Relaxed structures: La3FeIn

In La3FeIn, every La atom was replaced by Sc, Y, Ce or Gd. Each began in the structure of La3FeIn, and the atoms and the lattice relaxed within its symmetry.

La3FeIn (Pm-3m), unstable to distortion according to a learned potential, relaxed in PBEsol+U (our DFT code):
{"group": "Pm-3m", "cell": {"a": 5.179}, "sites": [["Fe", "1b", 0.5, 0.5, 0.5], ["In", "1a", 0, 0, 0], ["La", "3c", 0, 0.5, 0.5]]}

La3FeIn (Pm-3m), unstable to distortion according to a learned potential, relaxed in r2SCAN (our DFT code):
{"group": "Pm-3m", "cell": {"a": 5.251}, "sites": [["Fe", "1b", 0.5, 0.5, 0.5], ["In", "1a", 0, 0, 0], ["La", "3c", 0, 0.5, 0.5]]}

Sc3FeIn (Pm-3m), unstable to distortion according to a learned potential, relaxed in r2SCAN (our DFT code):
{"group": "Pm-3m", "cell": {"a": 4.801}, "sites": [["Fe", "1b", 0.5, 0.5, 0.5], ["In", "1a", 0, 0, 0], ["Sc", "3c", 0, 0.5, 0.5]]}

Y3FeIn (Pm-3m), unstable to distortion according to a learned potential, relaxed in r2SCAN (our DFT code):
{"group": "Pm-3m", "cell": {"a": 5.123}, "sites": [["Fe", "1b", 0.5, 0.5, 0.5], ["In", "1a", 0, 0, 0], ["Y", "3c", 0, 0.5, 0.5]]}

Ce3FeIn (Pm-3m), unstable to distortion according to a learned potential, relaxed in r2SCAN (our DFT code):
{"group": "Pm-3m", "cell": {"a": 5.06}, "sites": [["Ce", "3c", 0, 0.5, 0.5], ["Fe", "1b", 0.5, 0.5, 0.5], ["In", "1a", 0, 0, 0]]}

Gd3FeIn (Pm-3m), spin-polarized, unstable to distortion according to a learned potential, relaxed in PBEsol+U (our DFT code) (doubtful):
{"group": "Pm-3m", "cell": {"a": 5.079}, "sites": [["Fe", "1b", 0.5, 0.5, 0.5], ["Gd", "3c", 0, 0.5, 0.5], ["In", "1a", 0, 0, 0]]}

Gd3FeIn (Pm-3m), spin-polarized, unstable to distortion according to a learned potential, relaxed in r2SCAN (our DFT code) (doubtful):
{"group": "Pm-3m", "cell": {"a": 5.181}, "sites": [["Fe", "1b", 0.5, 0.5, 0.5], ["Gd", "3c", 0, 0.5, 0.5], ["In", "1a", 0, 0, 0]]}

Sc3FeIn (Pm-3m), held on the lattice of La3FeIn, spin-polarized, relaxed in PBEsol (VASP):
{"group": "Pm-3m", "cell": {"a": 5.18}, "sites": [["Fe", "1b", 0.5, 0.5, 0.5], ["In", "1a", 0, 0, 0], ["Sc", "3c", 0, 0.5, 0.5]]}

Sc3FeIn (Pm-3m), held on the lattice of La3FeIn, spin-polarized, relaxed in r2SCAN (our DFT code):
{"group": "Pm-3m", "cell": {"a": 5.251}, "sites": [["Fe", "1b", 0.5, 0.5, 0.5], ["In", "1a", 0, 0, 0], ["Sc", "3c", 0, 0.5, 0.5]]}
